Computed properties of InAlAsBi (P-4m2)

This crystal was derived from InAlAsSb (P-4m2; itself made from AlAs by substitution) by replacing Sb by Bi.

Method
Structure relaxed by r2SCAN in our DFT code. Relaxed separately: PBEsol (our DFT code).

Computing times, on virtual CPUs of a shared AMD EPYC server
Method | k-points | One run
r2SCAN (our DFT code) | 7×7×2 | 66 s on 1 CPU
PBEsol (our DFT code) | 7×7×2 | 27 s on 1 CPU
HLE17 (VASP) | 7×7×2 | not given
SCAN (VASP) | 7×7×2 | not given
HSE06 (VASP) | 4×4×1 | not given
M08-HX (VASP) | 4×4×1 | not given
One run is the wall time to compute the 8-atom cell from scratch, at fixed geometry with those k-points, plus any analysis of its bands, orbitals and charges, which differs between methods.

For the thermal conductivity, force constants were fitted to randomly displaced supercells, with k-meshes of their own, for the phonons' Boltzmann equation with three-phonon, four-phonon and isotope scattering. The crystal is perfect, ordered and at its 0 K volume, and conduction and scattering by electrons are left out. With r2SCAN or PBEsol, half of about 90 measured crystals came within a fifth and nine in ten within a factor of 2, not counting the softest and most anharmonic, for which no value is given. Where a gap was too narrow for Born charges, long-range dipole forces are left out, which in tests changed a value by up to about 10%. A random alloy can conduct several times less than an ordered one, and tens of times less if its masses differ widely. A learned potential lacks long-range dipole forces, and is typically 10 to 25% from DFT.

Structure
The crystal is tetragonal (P-4m2). Its primitive cell in POSCAR format:
InAlAsBi
1.0
4.3838 0 0
0 4.3838 0
0 0 12.5301
Al As In Bi
2 2 2 2
Direct
0 0.5 0.8711
0.5 0 0.1289
0 0 0.7683
0 0 0.2317
0 0.5 0.3544
0.5 0 0.6456
0.5 0.5 0.5
0.5 0.5 0

Properties
Formation energy (eV/atom): r2SCAN gives −0.207, PBEsol gives −0.056
Volume per atom (Å³): r2SCAN gives 30.10, PBEsol gives 29.82
Mean lattice thermal conductivity at 300 K (W/(m K)): r2SCAN gives 6.5, PBEsol gives 4.3
Bulk modulus (GPa): PBEsol gives 49

It has no band gap in r2SCAN. M08-HX typically makes a semiconductor's gap 2.1 eV too wide. The hybrid M08-HX in the program VASP disagrees on the band gap, giving 1.99 eV.

Stability
At 0 K, r2SCAN finds no imaginary vibration at the zone centre.